Hexagonal CrMoAs4 from first principles

CrMoAs4 was built from CrN2 (P63/mmc) by replacing N by As, then making a 1 + 1 superlattice of Cr and Mo (0001) planes.

How was it computed?
The geometry is from r2SCAN (VASP, 450 eV cutoff) under symmetry constraints. Single-point runs followed with RPA@r2SCAN (VASP). Values from PBEsol (VASP) and the machine-learned potential MACE-MPA-0 follow a separate relaxation.

Computing times, on virtual CPUs of a shared Intel Xeon server
Method | k-points | One run
r2SCAN (VASP) | 9×9×3 | not given
PBEsol (VASP) | 9×9×3 | not given
TASK (VASP) | 9×9×3 | not given
LAK (VASP) | 9×9×3 | not given
HSE06 (VASP) | 5×5×2 | not given
RPA@r2SCAN (VASP) | n/a | not given
MACE-MPA-0 | n/a | under 1 s on 1 CPU
PBEsol+DMFT (w2dynamics) | 12×12×4 | 15 min on 8 CPUs
One run is the wall time to compute the 6-atom cell from scratch, at fixed geometry with those k-points, plus any analysis of its bands, orbitals and charges, which differs between methods. The RPA's time for a cell covers about twenty starts of its program, on the primitive cell and several k-meshes, which count as one run. DMFT's k-points and times are for primitive cells, which can have fewer atoms, and one run covers its bands and all the iterations of its loop.

The properties listed below are for a state with no moment on Cr. The RPA's numerical error is about 5 meV per atom in a crystal with a clear gap and 15 in one without, or at times three times that, so it doesn't resolve smaller differences. Its formation energies count from magnetic elements whose own energies can be 0.1 to 0.2 eV per atom off. Optical values are for the mean permittivity over polarisations, from direct transitions, broadened by 0.1 eV or more, and lack excitons, local fields and phonons. They have a k-mesh of their own (16×16×6), which can leave them a few per cent off. Free electrons have Gaussian fillings of 0.2 eV here, and an assumed damping of 0.1 eV. In tests on known metals, the reflectance of orange or red light was typically 5 points off, but up to 30 in coloured ones such as copper and gold. In tests on known crystals, the index and extinction at 193 nm were typically 0.1 off, and at times 0.6.

Where are the atoms?
Hexagonal, P-6m2 (No. 187), with a = 3.428 Å, c = 10.712 Å
As 2g (0, 0, 0.1439), 2g (0, 0, 0.3699)
Mo 1c (1/3, 2/3, 0)
Cr 1f (2/3, 1/3, 1/2)

Cr has 6 As at 2.42 Å; Mo has 6 As at 2.51 Å.

What does the calculation predict?
Property | r2SCAN | PBEsol | RPA@r2SCAN | MACE-MPA-0
Formation energy (eV/atom) | −0.073 | −0.098 | −0.107 | −0.081
Volume per atom (Å³) | 18.17 | 17.71 | n/a | 17.63
Reflectance at 589 nm (%) | 45.6 | 46.9 | n/a | n/a
Refractive index at 589 nm | 4.38 | 4.53 | n/a | n/a
Extinction coefficient at 193 nm | 2.43 | 2.50 | n/a | n/a
Bulk modulus (GPa) | n/a | 113 | n/a | 92
Shear modulus (GPa) | n/a | 48 | n/a | 30
Debye temperature from elasticity (K) | n/a | 334 | n/a | 267

It has no band gap in r2SCAN. Dynamical mean-field theory (PBEsol+DMFT in w2dynamics; U = 4.5 eV and J = 0.7 eV on Cr d; U = 3.2 eV and J = 0.53 eV on Mo d; a static U of 2 eV on As p) describes the paramagnet at 600 K. Such results depend on U and J, and some true Mott insulators stay metals. The paramagnet is a Fermi liquid. It has a mass enhancement of 1.2 and no large unscreened d moment.

What is known of its stability?
At 0 K, PBEsol finds no imaginary vibration at the zone centre.